Crystal record: Ta2NbRe4 (C2/m)

Ta2NbRe4 was derived from Ta2W5 (C2/m; itself made from W by substitution) by replacing 80% of the W by Re in an ordered pattern, then replacing W by Nb.

How was it computed?
r2SCAN: meta-GGA DFT (our DFT code), gave the structure
HSE06: hybrid DFT (our DFT code), relaxed for itself
PBEsol: plane-wave DFT (our DFT code), relaxed for itself
MACE-MPA-0: machine-learned potential, relaxed for itself

Computing times, on virtual CPUs of a shared AMD EPYC server
Method | k-points | One run
r2SCAN (our DFT code) | 9×9×7 | 85 s on 1 CPU
PBEsol (our DFT code) | 9×9×7 | 65 s on 1 CPU
r2SCAN-L (VASP) | 9×9×7 | not given
HSE06 (our DFT code) | 7×7×6 | 83 s on 4 CPUs
HSE12s (our DFT code) | 7×7×6 | 73 s on 4 CPUs
MACE-MPA-0 | n/a | under 1 s on 1 CPU
PBEsol+DMFT (w2dynamics) | 8×8×6 | not given
One run is the wall time to compute the 7-atom cell from scratch, at fixed geometry with those k-points, plus any analysis of its bands, orbitals and charges, which differs between methods. DMFT's k-points and times are for primitive cells, which can have fewer atoms, and one run covers its bands and all the iterations of its loop.

HSE06 tends to make a metal's bands too wide and its moments too large, so a GGA is often nearer to measurement. The density of states is a broadened average over interpolated bands, and can be 20% or more from the value at the Fermi level itself.

Where are the atoms?
The crystal is monoclinic (C2/m). Its primitive cell in extended XYZ format, in Å:
7
Lattice="4.7414 -2.2297 0.6107 4.7414 2.2297 0.6107 -0.1015 0 5.2789" pbc="T T T"
Ta 1.286 0 5.081
Ta 8.095 0 1.419
Re 6.714 0 4.264
Re 5.397 0 1.835
Re 3.984 0 4.666
Re 2.668 0 2.237
Nb -0.051 0 2.639

What does the calculation predict?
Property | r2SCAN | HSE06 | PBEsol | MACE-MPA-0
Formation energy (eV/atom) | −0.223 | −0.288 | −0.154 | −0.157
Volume per atom (Å³) | 15.98 | 15.86 | 15.74 | 16.13
Bulk modulus (GPa) | 300 | n/a | 304 | 330
Density of states at E_F (states/eV per atom) | 0.56 | 0.42 | 0.62 | n/a
Shear modulus (GPa) | 147 | n/a | 143 | 122
Debye temperature from elasticity (K) | 379 | n/a | 374 | 348
Highest phonon at Γ (cm⁻¹) | n/a | n/a | 256 | 215

It has no band gap in r2SCAN, and the states at the Fermi level are mainly Re d. It has none in HSE06 or HSE12s either. Dynamical mean-field theory (PBEsol+DMFT in w2dynamics; U = 3 eV and J = 0.48 eV on Nb d) describes the paramagnet at 600 K. Such results depend on U and J. The paramagnet is a Fermi liquid. It has a mass enhancement of 1.0 and no large unscreened d moment.

What is known of its stability?
At 0 K, PBEsol finds no imaginary vibration at the zone centre.